Relaxed structures: Tl2CrMnCl6

The amount of O in Tl2CrMnCl6 was varied, by putting it in place of one Cl atom (next to 2 Cr) in cells of 20 and 10 atoms. In each cell the atoms and the lattice relaxed.

O substituting for Cl (next to 2 Cr) in Tl2CrMnCl6 (P4/mmm), 8.33% O, spin-polarized, relaxed in PBE (GPAW):
{"group": "Fmmm", "cell": {"a": 9.59, "b": 10.161, "c": 20.017}, "sites": [["Cl", "4a", 0, 0, 0], ["Cl", "8e", 0.25, 0.25, 0], ["Cl", "8f", 0.25, 0.25, 0.25], ["Cl", "8i", 0, 0, 0.2275], ["Cl", "16n", 0.2115, 0, 0.3787], ["Cr", "8g", 0.1927, 0, 0.5], ["Mn", "8d", 0.25, 0, 0.25], ["O", "4b", 0, 0, 0.5], ["Tl", "16m", 0, 0.2314, 0.1145]]}

O substituting for Cl (next to 2 Cr) in Tl2CrMnCl6 (P4/mmm), 16.7% O, spin-polarized, relaxed in PBE (GPAW):
10
Lattice="5.0835 0 0 0 0 -4.3806 0 10.2927 0" pbc="T T T"
Cl 0 0 -2.19
Cr 2.542 0 -2.19
Cl 2.542 2.428 -2.19
Cl 0 5.146 -2.19
Mn 2.542 5.146 -2.19
Cl 2.542 7.865 -2.19
O 2.542 0 0
Tl 0 2.243 0
Cl 2.542 5.146 0
Tl 0 8.049 0
